Relaxed structures: K2TiS3

One point defect at a time was put into K2TiS3: S vacancy (3-fold site); S vacancy (6-fold site); Ti vacancy. The perfect cell has 24 atoms. Its lattice was held, and the atoms relaxed.

K2TiS3 (C2/c), relaxed in r2SCAN (VASP):
{"group": "C2/c", "cell": {"a": 11.719, "b": 8.337, "c": 6.537, "beta": 93.77}, "sites": [["K", "8f", 0.1585, 0.1645, 0.22], ["S", "4e", 0, 0.1503, 0.75], ["S", "8f", 0.1378, 0.4847, 0.5008], ["Ti", "4e", 0, 0.4155, 0.75]]}

K2TiS3 (C2/c), relaxed in PBEsol (VASP):
{"group": "C2/c", "cell": {"a": 11.647, "b": 8.261, "c": 6.439, "beta": 93.51}, "sites": [["K", "8f", 0.1583, 0.1651, 0.222], ["S", "4e", 0, 0.1485, 0.75], ["S", "8f", 0.1386, 0.4861, 0.5015], ["Ti", "4e", 0, 0.4152, 0.75]]}

A neutral S vacancy (3-fold site) in K2TiS3 (C2/c), 24-atom cell, relaxed in r2SCAN (VASP):
23
Lattice="0 -8.3368 0 -5.5376 4.1684 -6.4317 6.1798 -4.1684 -6.6259" pbc="T T T"
Ti 0.562 -3.526 -11.425
S 0.562 -1.261 -11.425
S -1.262 -4.221 -9.759
S 2.121 -4.143 -9.726
K 2.739 -9.528 -8.91
K -1.188 -1.228 -8.436
S 0.848 -6.978 -8.198
Ti 0.374 -4.754 -8.212
K -3.868 2.941 -7.789
K 3.922 -5.359 -7.509
S 4.54 -8.311 -6.693
S 1.331 -2.885 -6.657
S -3.794 -0.053 -6.466
S -1.247 -5.027 -6.157
K 1.952 -7.698 -5.271
K 4.198 -11.105 -5.039
Ti 0.241 -3.896 -4.897
K -3.717 -2.768 -4.754
K -1.471 0.639 -4.522
S 1.728 -5.027 -3.636
S -0.85 -2.885 -3.137
S -0.366 -6.978 -1.596
Ti 0.108 -4.754 -1.582

A neutral S vacancy (3-fold site) in K2TiS3 (C2/c), 24-atom cell, relaxed in PBEsol (VASP):
23
Lattice="0 -8.2608 0 -5.5191 4.1304 -6.3499 6.1263 -4.1304 -6.5135" pbc="T T T"
Ti 0.531 -3.491 -11.255
S 0.531 -1.237 -11.255
S -1.272 -4.184 -9.63
S 2.099 -4.09 -9.582
K 2.707 -9.437 -8.771
K -1.191 -1.226 -8.316
S 0.839 -6.92 -8.088
Ti 0.361 -4.708 -8.088
K -3.873 2.905 -7.682
K 3.875 -5.307 -7.39
S 4.483 -8.22 -6.579
S 1.345 -2.895 -6.569
S -3.792 -0.054 -6.367
S -1.249 -4.991 -6.106
K 1.933 -7.6 -5.179
K 4.167 -10.988 -4.964
Ti 0.228 -3.88 -4.824
K -3.711 -2.727 -4.683
K -1.478 0.661 -4.469
S 1.704 -4.991 -3.541
S -0.89 -2.895 -3.079
S -0.383 -6.92 -1.559
Ti 0.094 -4.708 -1.56

A neutral S vacancy (6-fold site) in K2TiS3 (C2/c), 24-atom cell, relaxed in r2SCAN (VASP):
23
Lattice="0 -8.3368 0 -5.5376 4.1684 -6.4317 6.1798 -4.1684 -6.6259" pbc="T T T"
S 0.639 -1.282 -11.375
Ti 0.552 -3.524 -11.315
S -1.225 -4.096 -9.803
S 2.154 -4.25 -9.717
S 0.287 -7.081 -8.294
K -3.665 2.721 -8.284
Ti 0.364 -4.853 -8.219
K 2.049 -1.398 -8.232
K -1.668 -1.384 -8.144
K 4.401 -5.511 -7.878
S -1.475 -4.253 -6.604
S 4.382 -8.505 -6.533
S 2.001 -4.192 -6.376
S -3.882 0.027 -6.416
S 0.11 -1.11 -5.48
Ti 0.155 -3.314 -5.365
K 1.993 -7.07 -5.11
K 4.396 -11.167 -4.817
K -3.586 -2.804 -4.77
K -1.711 -6.888 -4.629
S -0.417 -3.749 -3.151
S 0.126 -7.132 -1.672
Ti -0.061 -4.957 -1.22

A neutral S vacancy (6-fold site) in K2TiS3 (C2/c), 24-atom cell, relaxed in PBEsol (VASP):
23
Lattice="0 -8.2608 0 -5.5191 4.1304 -6.3499 6.1263 -4.1304 -6.5135" pbc="T T T"
S 0.598 -1.264 -11.19
Ti 0.521 -3.495 -11.139
S -1.255 -4.073 -9.662
S 2.134 -4.21 -9.574
S 0.274 -7.027 -8.174
K -3.671 2.688 -8.162
Ti 0.348 -4.808 -8.105
K 2.033 -1.387 -8.1
K -1.661 -1.368 -8.033
K 4.355 -5.475 -7.764
S -1.486 -4.204 -6.534
S 4.332 -8.418 -6.404
S 1.98 -4.149 -6.307
S -3.864 0.03 -6.315
S 0.098 -1.084 -5.404
Ti 0.143 -3.282 -5.297
K 1.963 -6.989 -5.013
K 4.355 -11.069 -4.75
K -3.588 -2.778 -4.723
K -1.704 -6.813 -4.567
S -0.434 -3.732 -3.111
S 0.113 -7.083 -1.614
Ti -0.062 -4.91 -1.187

A neutral Ti vacancy in K2TiS3 (C2/c), 24-atom cell, relaxed in r2SCAN (VASP):
23
Lattice="0 -8.3368 0 -5.5376 4.1684 -6.4317 6.1798 -4.1684 -6.6259" pbc="T T T"
Ti 0.562 -3.54 -11.425
S 0.562 -1.3 -11.425
S -1.202 -4.368 -10.002
S 1.951 -4.125 -9.52
K 2.473 -9.516 -8.625
Ti 0.035 -4.85 -8.018
K 4.189 -5.348 -7.794
K -1.192 -1.475 -7.824
S 0.593 -7.013 -7.703
S 4.711 -8.294 -6.899
S -1.728 -4.453 -6.695
S 1.259 -3.295 -6.453
S -3.854 -0.199 -6.223
K 4.131 -2.88 -4.998
K -1.606 -6.917 -4.902
K 2.087 -6.917 -4.891
S 0.241 -2.294 -4.897
K -3.65 -2.88 -4.795
S -0.778 -3.295 -3.34
S 2.209 -4.453 -3.098
S -0.112 -7.013 -2.09
K 1.673 -1.475 -1.969
Ti 0.447 -4.85 -1.775

A neutral Ti vacancy in K2TiS3 (C2/c), 24-atom cell, relaxed in PBEsol (VASP):
23
Lattice="0 -8.2608 0 -5.5191 4.1304 -6.3499 6.1263 -4.1304 -6.5135" pbc="T T T"
Ti 0.531 -3.499 -11.255
S 0.531 -1.27 -11.255
S -1.229 -4.325 -9.865
S 1.916 -4.079 -9.363
K 2.426 -9.421 -8.487
Ti 0.019 -4.814 -7.908
K 4.156 -5.29 -7.674
K -1.224 -1.472 -7.744
S 0.558 -6.974 -7.591
S 4.665 -8.209 -6.798
S -1.714 -4.397 -6.567
S 1.236 -3.277 -6.397
S -3.835 -0.194 -6.132
K 4.087 -2.839 -4.939
K -1.594 -6.86 -4.834
K 2.05 -6.86 -4.813
S 0.228 -2.279 -4.824
K -3.631 -2.839 -4.709
S -0.78 -3.277 -3.251
S 2.17 -4.397 -3.081
S -0.102 -6.974 -2.056
K 1.679 -1.472 -1.904
Ti 0.437 -4.814 -1.74
